Crystal record: SrGdAu2Ga2 (P-3m1)

SrGdAu2Ga2 was modelled from SrYAu2Ga2 (P-3m1) by replacing Y by Gd.

Our DFT code relaxed the cell in PBEsol, with our DFT code's soft PAW datasets, plane waves to 420 eV, Gaussian smearing of 0.1 eV. A copy was also relaxed with the hybrid HSE06 (our DFT code), the machine-learned potential MACE-MPA-0 and r2SCAN (our DFT code).

Computing times, on virtual CPUs of a shared Intel Xeon server
Method | k-points | One run
PBEsol (our DFT code) | 9×9×5 | 80 s on 4 CPUs
r2SCAN (our DFT code) | 9×9×5 | 2.9 min on 8 CPUs
v2-sregTM (VASP) | 9×9×5 | not given
HSE06 (our DFT code) | 7×7×4 | 5.2 min on 16 CPUs
MACE-MPA-0 | n/a | 1 s on 1 CPU
One run is the wall time to compute the 6-atom cell from scratch, at fixed geometry with those k-points, plus any analysis of its bands, orbitals and charges, which differs between methods.

PBEsol: Without U the 4f levels lie too near the Fermi level. HSE06: An open 4f shell can settle in one of several states, which need not be the lowest. r2SCAN: Without U the 4f levels lie too near the Fermi level. HSE06 tends to make a metal's bands too wide and its moments too large, so a GGA is often nearer to measurement. The density of states is a broadened average over interpolated bands, and can be 20% or more from the value at the Fermi level itself. Bulk SrGdAu2Ga2 was computed with parallel spins. At its relaxed geometry under PBEsol, the lower of two antiparallel starts ends within 15 meV per magnetic atom, so the true order is left open.

The crystal is trigonal (P-3m1). Its primitive cell in extended XYZ format, in Å:
6
Lattice="4.5719 0 0 -2.286 3.9594 0 0 0 7.4334" pbc="T T T"
Ga 0 2.64 5.27
Ga 2.286 1.32 2.163
Sr 0 0 0
Gd 0 0 3.717
Au 0 2.64 2.162
Au 2.286 1.32 5.271

Property | PBEsol | HSE06 | MACE-MPA-0 | r2SCAN
Formation energy (eV/atom) | −0.759 | −0.746 | −0.735 | −0.792
Spin moment per atom (μB) | 1.20 | 1.21 | n/a | 1.22
Volume per atom (Å³) | 22.43 | 23.37 | 23.80 | 23.16
Bulk modulus (GPa) | n/a | n/a | 53 | n/a
Density of states at E_F (states/eV per atom) | 0.60 | 0.43 | n/a | 0.52
Highest phonon at Γ (cm⁻¹) | 179 | n/a | 160 | 174

It has no band gap in PBEsol. It has none in HSE06 either.

At 0 K, PBEsol finds no imaginary vibration at the zone centre.